Relaxed structures: GaAl2PAs2

In GaAl2PAs2, every Al atom was replaced by B or In. Each began in the structure of GaAl2PAs2, and the atoms and the lattice relaxed within its symmetry.

GaAl2PAs2 (P3m1), relaxed in optB88-vdW (VASP):
{"group": "P3m1", "cell": {"a": 3.995, "c": 9.796}, "sites": [["Al", "1b", "1/3", "2/3", 0.6736], ["Al", "1c", "2/3", "1/3", 0.3337], ["As", "1b", "1/3", "2/3", 0.4203], ["As", "1c", "2/3", "1/3", 0.0812], ["Ga", "1a", 0, 0, 0.9927], ["P", "1a", 0, 0, 0.7485]]}

GaAl2PAs2 (P3m1), relaxed in LDA (SIESTA):
{"group": "P3m1", "cell": {"a": 3.949, "c": 9.677}, "sites": [["Al", "1b", "1/3", "2/3", 0.6737], ["Al", "1c", "2/3", "1/3", 0.3333], ["As", "1b", "1/3", "2/3", 0.4203], ["As", "1c", "2/3", "1/3", 0.0806], ["Ga", "1a", 0, 0, 0.9929], ["P", "1a", 0, 0, 0.7492]]}

GaB2PAs2 (P3m1), relaxed in optB88-vdW (VASP):
{"group": "P3m1", "cell": {"a": 3.546, "c": 8.904}, "sites": [["As", "1b", "1/3", "2/3", 0.4212], ["As", "1c", "2/3", "1/3", 0.1123], ["B", "1b", "1/3", "2/3", 0.6572], ["B", "1c", "2/3", "1/3", 0.3462], ["Ga", "1a", 0, 0, 0.9887], ["P", "1a", 0, 0, 0.7245]]}

GaB2PAs2 (P3m1), relaxed in LDA (SIESTA):
{"group": "P3m1", "cell": {"a": 3.496, "c": 8.799}, "sites": [["As", "1b", "1/3", "2/3", 0.4214], ["As", "1c", "2/3", "1/3", 0.1129], ["B", "1b", "1/3", "2/3", 0.6582], ["B", "1c", "2/3", "1/3", 0.3463], ["Ga", "1a", 0, 0, 0.9872], ["P", "1a", 0, 0, 0.724]]}

GaIn2PAs2 (P3m1), relaxed in PBEsol (Quantum ESPRESSO):
{"group": "P3m1", "cell": {"a": 4.155, "c": 10.196}, "sites": [["As", "1b", "1/3", "2/3", 0.4217], ["As", "1c", "2/3", "1/3", 0.0679], ["Ga", "1a", 0, 0, 0.9934], ["In", "1b", "1/3", "2/3", 0.679], ["In", "1c", "2/3", "1/3", 0.3259], ["P", "1a", 0, 0, 0.7621]]}

GaIn2PAs2 (P3m1), relaxed in optB88-vdW (VASP):
{"group": "P3m1", "cell": {"a": 4.213, "c": 10.341}, "sites": [["As", "1b", "1/3", "2/3", 0.4217], ["As", "1c", "2/3", "1/3", 0.0679], ["Ga", "1a", 0, 0, 0.9931], ["In", "1b", "1/3", "2/3", 0.679], ["In", "1c", "2/3", "1/3", 0.3261], ["P", "1a", 0, 0, 0.7623]]}

GaIn2PAs2 (P3m1), relaxed in LDA (SIESTA):
{"group": "P3m1", "cell": {"a": 4.143, "c": 10.158}, "sites": [["As", "1b", "1/3", "2/3", 0.4214], ["As", "1c", "2/3", "1/3", 0.0681], ["Ga", "1a", 0, 0, 0.9937], ["In", "1b", "1/3", "2/3", 0.6787], ["In", "1c", "2/3", "1/3", 0.3261], ["P", "1a", 0, 0, 0.7619]]}
